Relaxed structures: KLaTe2

In KLaTe2, every K atom was replaced by Ag, Au or Hg. Each began in the structure of KLaTe2, and the atoms and the lattice relaxed within its symmetry.

AuLaTe2 (R-3m), unstable to distortion according to a learned potential, relaxed in PBE (VASP):
{"group": "R-3m", "cell": {"a": 4.654, "c": 19.806}, "sites": [["Au", "3b", 0, 0, 0.5], ["La", "3a", 0, 0, 0], ["Te", "6c", 0, 0, 0.2429]]}

HgLaTe2 (R-3m), held on the lattice of KLaTe2, relaxed in PBE (VASP):
{"group": "R-3m", "cell": {"a": 4.722, "c": 24.669}, "sites": [["Hg", "3b", 0, 0, 0.5], ["La", "3a", 0, 0, 0], ["Te", "6c", 0, 0, 0.2602]]}
